Relaxed structures: Pb2CoZnS4

In Pb2CoZnS4, every Pb atom was replaced by Ge, Sn or Ba. Each began in the structure of Pb2CoZnS4, and the atoms and the lattice relaxed within its symmetry.

Sn2CoZnS4 (P4/mmm), held on the lattice of Pb2CoZnS4, spin-polarized, relaxed in PBEsol:
{"group": "P4/mmm", "cell": {"a": 4.433, "c": 9.809}, "sites": [["Co", "1b", 0, 0, 0.5], ["S", "2e", 0, 0.5, 0.5], ["S", "2g", 0, 0, 0.2184], ["Sn", "2h", 0.5, 0.5, 0.3123], ["Zn", "1a", 0, 0, 0]]}
